HfVGe2 (P4/mmm)

HfVGe2 was modelled from HfVC2 (P4/mmm; itself made from HfC by substitution) by replacing C by Ge.

Method
We optimised the atoms and lattice with plane-wave PBEsol in our DFT code, keeping the symmetry. For comparison we relaxed it with the machine-learned potential SevenNet-0.

Computing times, on virtual CPUs of a shared Intel Xeon (Granite Rapids) server
Method | k-points | One run
PBEsol (our DFT code) | 10×10×7 | 2.2 min on 1 CPU
r2SCAN (our DFT code) | 10×10×7 | 2.8 min on 1 CPU
SevenNet-0 | n/a | under 1 s on 1 CPU
One run is the wall time to compute the 4-atom cell from scratch, at fixed geometry with those k-points, plus any analysis of its bands, orbitals and charges, which differs between methods.

A machine-learned potential finds that this structure, once disturbed, distorts and gains at least 122 meV per atom. The plasma energy is the unscreened one, from the bands' slopes on the Fermi surface, which was sampled on a fine grid of its own, and not on the k-mesh. It is not the plasmon's energy, which is shifted by transitions between bands. Among metals that have been measured, Drude fits to optical data mostly come within 10% of such values for simple and noble metals. They are up to about 40% lower for transition metals and their compounds, and lower still for strongly correlated ones. The mean over directions is a root mean square. Spin-orbit coupling can matter with Hf: in tests on metals with 5d elements, it lowered the plasma energy by 5% typically and 17% at most. Bulk HfVGe2 was computed with parallel spins. At its relaxed geometry under PBEsol, the lower of two antiparallel starts ends about 20 meV per magnetic atom lower, so the moment, gap and stability given are not the ground state's.

Structure
The crystal is tetragonal (P4/mmm). Its primitive cell in extended XYZ format, in Å:
4
Lattice="3.6781 0 0 0 3.6781 0 0 0 5.1814" pbc="T T T"
Ge 0 0 2.591
Ge 1.839 1.839 0
V 1.839 1.839 2.591
Hf 0 0 0

Stability
At 0 K, PBEsol finds no imaginary vibration at the zone centre, though SevenNet-0 finds it unstable, with imaginary vibration at the zone centre (down to 90i cm⁻¹).

Properties
Formation energy (eV/atom): PBEsol gives −0.190, SevenNet-0 gives −0.184
Spin moment per atom (μB): PBEsol gives 0.15
Volume per atom (Å³): PBEsol gives 17.52, SevenNet-0 gives 18.26
Drude plasma energy (mean over directions), in eV: PBEsol gives 3.32

It has no band gap in PBEsol, and the states at the Fermi level are mainly V d. r2SCAN in our DFT code disagrees on the spin moment per atom, giving 0.31 μB. Local-orbital PBE in the program CP2K has no result, as it didn't converge within the allowed steps.